CaMg3Ti4O12 (Pm)

CaMg3Ti4O12 was modelled from CaTiO3 (Pnma) by replacing 75% of the Ca by Mg in an ordered pattern.

Method
HSE06: hybrid DFT (VASP), gave the structure
r2SCAN: meta-GGA DFT (VASP), relaxed for itself
MACE-MPA-0: machine-learned potential, relaxed for itself

Computing times, on virtual CPUs of a shared Intel Xeon server
Method | k-points | One run
HSE06 (VASP) | 3×2×3 | 19 min on 16 CPUs
r2SCAN (VASP) | 4×3×4 | 4 min on 2 CPUs
rSCAN (VASP) | 4×3×4 | 5.1 min on 2 CPUs
DD-RSH-CAM (VASP) | 2×2×2 | 5.1 min on 12 CPUs
MACE-MPA-0 | n/a | under 1 s on 1 CPU
One run is the wall time to compute the 20-atom cell from scratch, at fixed geometry with those k-points, plus any analysis of its bands, orbitals and charges, which differs between methods. One run of DD-RSH-CAM (VASP) leaves out the run for its permittivity. Semilocal runs correct the energies, forces and stresses of HSE06 (VASP) for a coarse k-mesh, and a single run's time leaves them out.

The HSE06 k-mesh is coarse, which can put its gap about 0.1 eV off.

Structure
The crystal is monoclinic (Pm). Its primitive cell in POSCAR format:
CaMg3Ti4O12
1.0
5.3099 0 -0.0455
0 7.4519 0
-0.0453 0 5.1406
O Mg Ca Ti
12 3 1 4
Direct
0.4423 0.25 0.5861
0.5606 0.75 0.3831
0.0442 0.75 0.1143
0.9766 0.25 0.8774
0.1856 0.5679 0.6933
0.8062 0.4384 0.3226
0.2917 0.4543 0.2019
0.6763 0.5565 0.8256
0.6763 0.9435 0.8256
0.2917 0.0457 0.2019
0.8062 0.0616 0.3226
0.1856 0.9321 0.6933
0.0563 0.25 0.4828
0.961 0.75 0.4912
0.4459 0.75 0.9937
0.5531 0.25 0.0147
0.0076 0.9956 0.987
0.5127 0.999 0.498
0.5127 0.501 0.498
0.0076 0.5044 0.987

Ca has 8 O at 2.27 to 2.57 Å; Ti has 6 O at 1.86 to 2.10 Å.

Properties
Property | Method and value
Band gap (eV) | HSE06 gives 4.21, r2SCAN gives 3.01
Formation energy (eV/atom) | HSE06 gives −3.107, r2SCAN gives −3.262, MACE-MPA-0 gives −3.080
Volume per atom (Å³) | HSE06 gives 10.17, r2SCAN gives 10.24, MACE-MPA-0 gives 10.59
Harmonic-mean hole mass (m_e) | r2SCAN gives 0.93

In HSE06 the gap is direct; the valence edge is mainly O p; the conduction edge is mainly Ti d.

Stability
At 0 K, MACE-MPA-0 finds it unstable, with imaginary vibration at the zone centre (down to 100i cm⁻¹).